Relaxed structures: InNbO4

In InNbO4, one In atom in 4 was replaced by Zn, Ge or Pb. All runs used one cell of 24 atoms, in which the atoms and the lattice relaxed.

Zn substituting for In in InNbO4 (P2/c), 1 in 4, spin-polarized, relaxed in r2SCAN:
24
Lattice="-4.7271 0 -5.1288 4.9096 0 -5.1102 4.8183 -5.8031 0.0093" pbc="T T T"
Nb 2.569 -3.957 -8.954
In 0.168 -1.015 -8.883
O 3.832 -5.069 -8.119
O 3.589 -2.283 -8.017
O 1.5 -3.495 -7.355
O 1.305 -0.693 -7.123
Zn 4.932 -4.738 -6.39
Nb 2.56 -1.867 -6.396
O -1.077 -0.693 -5.676
O 3.775 -0.69 -5.565
O 3.553 -3.54 -5.454
O -1.271 -3.495 -5.444
O 1.461 -2.329 -4.799
O 6.276 -2.283 -4.763
O 6.033 -5.069 -4.661
O 1.24 -5.131 -4.618
In 0.06 -1.015 -3.915
Nb 2.478 -3.945 -3.835
O 3.716 -5.131 -3.052
O 3.495 -2.329 -2.871
O 1.402 -3.54 -2.216
O 1.18 -0.69 -2.105
In 4.841 -4.772 -1.271
Nb 2.395 -1.867 -1.274

Zn substituting for In in InNbO4 (P2/c), 1 in 4, spin-polarized, relaxed in PBEsol:
24
Lattice="-4.7213 0 -5.1192 4.8978 0 -5.0953 4.8096 -5.7962 0.012" pbc="T T T"
Nb 2.559 -3.947 -8.932
In 0.167 -1.01 -8.858
O 3.822 -5.058 -8.095
O 3.572 -2.284 -8.001
O 1.493 -3.485 -7.335
O 1.298 -0.692 -7.094
Zn 4.92 -4.737 -6.372
Nb 2.553 -1.878 -6.374
O -1.078 -0.692 -5.674
O 3.766 -0.693 -5.549
O -1.273 -3.485 -5.433
O 3.542 -3.532 -5.444
O 1.454 -2.33 -4.78
O 6.268 -2.284 -4.743
O 1.237 -5.124 -4.605
O 6.017 -5.058 -4.65
In 0.054 -1.01 -3.91
Nb 2.471 -3.929 -3.824
O 3.705 -5.124 -3.044
O 3.488 -2.33 -2.869
O 1.4 -3.532 -2.205
O 1.176 -0.693 -2.099
In 4.832 -4.768 -1.265
Nb 2.389 -1.878 -1.275

Zn substituting for In in InNbO4 (P2/c), 1 in 4, spin-polarized, relaxed in r2SCAN+rVV10:
24
Lattice="-4.7161 0 -5.1153 4.8947 0 -5.0936 4.8054 -5.7756 0.0109" pbc="T T T"
Nb 2.559 -3.939 -8.927
In 0.166 -1.017 -8.853
O 3.82 -5.051 -8.083
O 3.581 -2.279 -7.991
O 1.485 -3.468 -7.34
O 1.3 -0.677 -7.098
Zn 4.917 -4.721 -6.37
Nb 2.555 -1.855 -6.377
O -1.077 -0.677 -5.663
O 3.76 -0.675 -5.539
O -1.262 -3.468 -5.421
O 3.548 -3.521 -5.437
O 1.452 -2.326 -4.787
O 6.014 -5.051 -4.656
O 6.253 -2.279 -4.749
O 1.237 -5.119 -4.608
In 0.057 -1.017 -3.908
Nb 2.47 -3.932 -3.823
O 3.703 -5.119 -3.038
O 3.487 -2.326 -2.858
O 1.391 -3.521 -2.209
O 1.179 -0.675 -2.106
In 4.828 -4.743 -1.265
Nb 2.384 -1.855 -1.269

Zn substituting for In in InNbO4 (P2/c), 1 in 4, spin-polarized, relaxed in HSE06:
24
Lattice="-4.7076 0 -5.1352 4.8932 0 -5.1201 4.8004 -5.8124 0.0075" pbc="T T T"
Nb 2.563 -3.963 -8.97
In 0.145 -1.012 -8.931
O 3.809 -5.084 -8.18
O 3.585 -2.283 -8.03
O 1.537 -3.52 -7.331
O 1.292 -0.691 -7.168
Zn 4.916 -4.82 -6.402
Nb 2.519 -1.855 -6.448
O -1.06 -0.691 -5.651
O 3.757 -0.72 -5.612
O -1.305 -3.52 -5.488
O 3.575 -3.535 -5.443
O 1.478 -2.314 -4.822
O 6.247 -2.283 -4.774
O 1.255 -5.112 -4.635
O 6.023 -5.084 -4.624
In 0.087 -1.012 -3.888
Nb 2.47 -3.934 -3.842
O 3.684 -5.112 -3.049
O 3.462 -2.314 -2.862
O 1.364 -3.535 -2.241
O 1.183 -0.72 -2.072
In 4.824 -4.78 -1.274
Nb 2.421 -1.855 -1.236

Ge substituting for In in InNbO4 (P2/c), 1 in 4, relaxed in r2SCAN:
24
Lattice="-4.7144 0 -5.1423 4.8688 0 -5.0984 4.7916 -5.7527 0.0219" pbc="T T T"
Nb 2.531 -3.889 -8.95
In 0.138 -1.02 -8.899
O 3.819 -5.012 -8.057
O 3.545 -2.264 -8.006
O 1.448 -3.442 -7.37
O 1.24 -0.614 -7.101
Ge 4.888 -4.723 -6.378
Nb 2.507 -1.85 -6.393
O -1.047 -0.614 -5.7
O 3.716 -0.687 -5.551
O 3.604 -3.566 -5.492
O -1.255 -3.442 -5.431
O 1.447 -2.326 -4.797
O 6.231 -2.264 -4.751
O 5.957 -5.012 -4.7
O 1.223 -5.101 -4.63
In 0.055 -1.02 -3.902
Nb 2.454 -3.926 -3.829
O 3.685 -5.101 -3.029
O 3.46 -2.326 -2.862
O 1.304 -3.566 -2.166
O 1.191 -0.687 -2.107
In 4.811 -4.731 -1.258
Nb 2.401 -1.85 -1.265

Ge substituting for In in InNbO4 (P2/c), 1 in 4, relaxed in PBEsol:
24
Lattice="-4.7115 0 -5.1331 4.8737 0 -5.0965 4.7926 -5.7527 0.0183" pbc="T T T"
Nb 2.538 -3.883 -8.942
In 0.15 -1.02 -8.895
O 3.817 -5.016 -8.07
O 3.549 -2.271 -7.997
O 1.458 -3.441 -7.359
O 1.251 -0.621 -7.093
Ge 4.894 -4.735 -6.375
Nb 2.512 -1.863 -6.383
O -1.049 -0.621 -5.694
O 3.722 -0.69 -5.556
O 3.586 -3.544 -5.477
O -1.256 -3.441 -5.428
O 1.447 -2.324 -4.788
O 6.239 -2.271 -4.754
O 5.97 -5.016 -4.68
O 1.228 -5.095 -4.619
In 0.053 -1.02 -3.892
Nb 2.457 -3.912 -3.827
O 3.686 -5.095 -3.035
O 3.467 -2.324 -2.866
O 1.328 -3.544 -2.177
O 1.192 -0.69 -2.098
In 4.813 -4.732 -1.26
Nb 2.402 -1.863 -1.271

Ge substituting for In in InNbO4 (P2/c), 1 in 4, relaxed in r2SCAN+rVV10:
24
Lattice="-4.7014 0 -5.1299 4.8561 0 -5.0869 4.7788 -5.7253 0.0215" pbc="T T T"
Nb 2.525 -3.876 -8.929
In 0.142 -1.019 -8.874
O 3.814 -4.993 -8.029
O 3.54 -2.257 -7.985
O 1.437 -3.417 -7.359
O 1.236 -0.597 -7.079
Ge 4.875 -4.712 -6.364
Nb 2.504 -1.839 -6.376
O -1.042 -0.597 -5.692
O 3.6 -3.547 -5.483
O 3.704 -0.673 -5.529
O -1.244 -3.417 -5.412
O 1.438 -2.322 -4.788
O 5.937 -4.993 -4.699
O 6.211 -2.257 -4.743
O 1.222 -5.087 -4.624
In 0.052 -1.019 -3.897
Nb 2.447 -3.91 -3.821
O 3.673 -5.087 -3.017
O 3.457 -2.322 -2.853
O 1.295 -3.547 -2.158
O 1.191 -0.673 -2.112
In 4.798 -4.704 -1.256
Nb 2.39 -1.839 -1.265

Ge substituting for In in InNbO4 (P2/c), 1 in 4, relaxed in HSE06:
24
Lattice="-4.7065 0 -5.1238 4.8689 0 -5.0877 4.7877 -5.755 0.018" pbc="T T T"
Nb 2.536 -3.883 -8.926
In 0.145 -1.019 -8.881
O 3.812 -5.012 -8.056
O 3.543 -2.264 -7.982
O 1.464 -3.452 -7.345
O 1.252 -0.638 -7.088
Ge 4.889 -4.711 -6.364
Nb 2.505 -1.854 -6.376
O -1.049 -0.638 -5.676
O 3.72 -0.701 -5.552
O 3.591 -3.56 -5.467
O -1.261 -3.452 -5.419
O 1.454 -2.319 -4.782
O 5.967 -5.012 -4.672
O 6.236 -2.264 -4.746
O 1.226 -5.086 -4.611
In 0.058 -1.019 -3.884
Nb 2.455 -3.921 -3.82
O 3.684 -5.086 -3.03
O 3.456 -2.319 -2.858
O 1.319 -3.56 -2.174
O 1.189 -0.701 -2.089
In 4.808 -4.732 -1.258
Nb 2.404 -1.854 -1.265

Pb substituting for In in InNbO4 (P2/c), 1 in 4, relaxed in r2SCAN:
24
Lattice="-4.7993 0 -5.1697 5.0445 0 -5.2062 4.9219 -5.8329 -0.0183" pbc="T T T"
Nb 2.676 -3.928 -9.088
In 0.202 -1.084 -9.143
O 3.894 -5.203 -8.403
O 3.729 -2.363 -8.076
O 1.611 -3.534 -7.449
O 1.372 -0.738 -7.36
Pb 5.075 -4.708 -6.503
Nb 2.578 -1.868 -6.485
O 3.867 -0.689 -5.761
O -1.065 -0.738 -5.61
O -1.304 -3.534 -5.521
O 3.609 -3.423 -5.438
O 6.421 -2.363 -4.93
O 1.497 -2.291 -4.894
O 1.289 -5.126 -4.684
O 6.257 -5.203 -4.603
Nb 2.553 -3.966 -3.9
In 0.104 -1.084 -3.826
O 3.817 -5.126 -3.116
O 3.609 -2.291 -2.906
O 1.497 -3.423 -2.363
O 1.239 -0.689 -2.039
In 4.953 -4.758 -1.315
Nb 2.528 -1.868 -1.315

Pb substituting for In in InNbO4 (P2/c), 1 in 4, relaxed in PBEsol:
24
Lattice="-4.7911 0 -5.1579 5.0347 0 -5.1932 4.9129 -5.8309 -0.0177" pbc="T T T"
Nb 2.67 -3.916 -9.066
In 0.2 -1.081 -9.124
O 3.882 -5.201 -8.387
O 3.72 -2.368 -8.058
O 1.609 -3.527 -7.428
O 1.367 -0.743 -7.341
Pb 5.065 -4.717 -6.487
Nb 2.574 -1.875 -6.469
O 3.858 -0.688 -5.753
O -1.063 -0.743 -5.598
O -1.304 -3.527 -5.511
O 3.6 -3.417 -5.431
O 6.41 -2.368 -4.916
O 1.498 -2.294 -4.875
O 1.286 -5.12 -4.669
O 6.248 -5.201 -4.587
Nb 2.548 -3.953 -3.891
In 0.104 -1.081 -3.815
O 3.809 -5.12 -3.112
O 3.597 -2.294 -2.906
O 1.495 -3.417 -2.35
O 1.237 -0.688 -2.028
In 4.943 -4.756 -1.312
Nb 2.522 -1.875 -1.312

Pb substituting for In in InNbO4 (P2/c), 1 in 4, relaxed in r2SCAN+rVV10:
24
Lattice="-4.7896 0 -5.1529 5.0377 0 -5.1925 4.9137 -5.8033 -0.0198" pbc="T T T"
Nb 2.674 -3.915 -9.062
In 0.205 -1.085 -9.117
O 3.887 -5.189 -8.372
O 3.73 -2.358 -8.048
O 1.605 -3.509 -7.432
O 1.373 -0.72 -7.342
Pb 5.069 -4.676 -6.486
Nb 2.575 -1.851 -6.467
O 3.861 -0.674 -5.744
O -1.063 -0.72 -5.59
O -1.295 -3.509 -5.499
O 3.609 -3.399 -5.418
O 6.407 -2.358 -4.924
O 1.489 -2.288 -4.884
O 1.288 -5.111 -4.673
O 6.251 -5.189 -4.6
Nb 2.55 -3.952 -3.889
In 0.105 -1.085 -3.814
O 3.812 -5.111 -3.106
O 3.611 -2.288 -2.894
O 1.491 -3.399 -2.361
O 1.238 -0.674 -2.035
In 4.945 -4.726 -1.313
Nb 2.525 -1.851 -1.312

Pb substituting for In in InNbO4 (P2/c), 1 in 4, relaxed in HSE06:
24
Lattice="-4.7799 0 -5.152 5.0277 0 -5.1918 4.9038 -5.8299 -0.0199" pbc="T T T"
Nb 2.669 -3.918 -9.061
In 0.205 -1.079 -9.111
O 3.883 -5.181 -8.379
O 3.711 -2.354 -8.057
O 1.612 -3.535 -7.425
O 1.369 -0.751 -7.326
Pb 5.059 -4.715 -6.485
Nb 2.574 -1.877 -6.466
O 3.854 -0.704 -5.746
O -1.06 -0.751 -5.603
O -1.302 -3.535 -5.504
O 3.593 -3.433 -5.431
O 6.406 -2.354 -4.913
O 1.501 -2.285 -4.875
O 1.288 -5.108 -4.665
O 6.235 -5.181 -4.591
Nb 2.545 -3.952 -3.889
In 0.105 -1.079 -3.819
O 3.802 -5.108 -3.113
O 3.588 -2.285 -2.902
O 1.496 -3.433 -2.347
O 1.236 -0.704 -2.032
In 4.935 -4.759 -1.313
Nb 2.516 -1.877 -1.311
